Computed properties of In3GaP2Sb2 (Pmm2)

In3GaP2Sb2 was derived from In3AlAs2Sb2 (Pmm2; itself made from InSb by substitution) by replacing As by P, then replacing Al by Ga.

r2SCAN: meta-GGA DFT (our DFT code), gave the structure
HSE06: hybrid DFT (VASP), at the r2SCAN geometry
PBEsol: plane-wave DFT (our DFT code), relaxed for itself

Computing times, on virtual CPUs of a shared AMD EPYC server
Method | k-points | One run
r2SCAN (our DFT code) | 6×6×2 | 44 s on 1 CPU
r2SCAN (VASP) | 6×6×2 | not given
PBEsol (our DFT code) | 6×6×2 | 30 s on 1 CPU
rSCAN (VASP) | 6×6×2 | not given
HSE06 (VASP) | 3×3×1 | not given
HISS+SOC (our DFT code) | 5×5×2 | 3.2 min on 6 CPUs
One run is the wall time to compute the 8-atom cell from scratch, at fixed geometry with those k-points, plus any analysis of its bands, orbitals and charges, which differs between methods. Semilocal runs correct the energies, forces and stresses of HISS+SOC (our DFT code) for a coarse k-mesh, and a single run's time leaves them out.

Spin-orbit coupling is left out of the properties listed below, though the crystal holds Sb. The formation energy's elemental references include orthorhombic P. The hardness isn't simulated, but is estimated as 0.151 times the shear modulus, by Teter's empirical rule. In tests on known covalent crystals, that was typically within 20% of the measured hardness, and at times 50% off. It leaves out the hardening of real samples by alloying, dopants and other defects.

The crystal is orthorhombic (Pmm2). Its primitive cell in POSCAR format:
In3GaP2Sb2
1.0
4.3376 0 0
0 4.315 0
0 0 12.258
Ga P In Sb
1 2 3 2
Direct
0.5 0.5 0.2747
0.5 0 0.3755
0 0.5 0.608
0 0 0.0082
0 0 0.4915
0.5 0.5 0.7238
0.5 0 0.8669
0 0.5 0.1515

Ga has 2 P at 2.49 and 2 Sb at 2.64 Å.

Property | r2SCAN | HSE06 | PBEsol
Band gap (eV) | 0.08 | 0.44 | 0.00
Formation energy (eV/atom) | −0.255 | n/a | −0.108
Volume per atom (Å³) | 28.68 | n/a | 28.29
Bulk modulus (GPa) | n/a | n/a | 55
Vickers hardness estimate (GPa) | n/a | n/a | 4.0

The r2SCAN gap is so narrow that the bands may be crossed or inverted.

At 0 K, r2SCAN finds no imaginary vibration at the zone centre.